Relaxed structures: Cs2HfF6

In Cs2HfF6, every Hf atom was replaced by Ti, Zr or Nb. Each began in the structure of Cs2HfF6, and the atoms and the lattice relaxed within its symmetry.

Cs2HfF6 (P-3m1), relaxed in PBEsol (Quantum ESPRESSO):
{"group": "P-3m1", "cell": {"a": 6.325, "c": 4.992}, "sites": [["Cs", "2d", "1/3", "2/3", 0.6944], ["F", "6i", 0.1521, 0.3042, 0.2214], ["Hf", "1a", 0, 0, 0]]}

Cs2NbF6 (P-3m1), relaxed in PBEsol (Quantum ESPRESSO) (doubtful):
{"group": "P-3m1", "cell": {"a": 6.284, "c": 4.961}, "sites": [["Cs", "2d", "1/3", "2/3", 0.7005], ["F", "6i", 0.1522, 0.3044, 0.2194], ["Nb", "1a", 0, 0, 0]]}

Cs2TiF6 (P-3m1), held on the lattice of Cs2HfF6, relaxed in PBEsol (Quantum ESPRESSO):
{"group": "P-3m1", "cell": {"a": 6.325, "c": 4.985}, "sites": [["Cs", "2d", "1/3", "2/3", 0.707], ["F", "6i", 0.1426, 0.2852, 0.2104], ["Ti", "1a", 0, 0, 0]]}
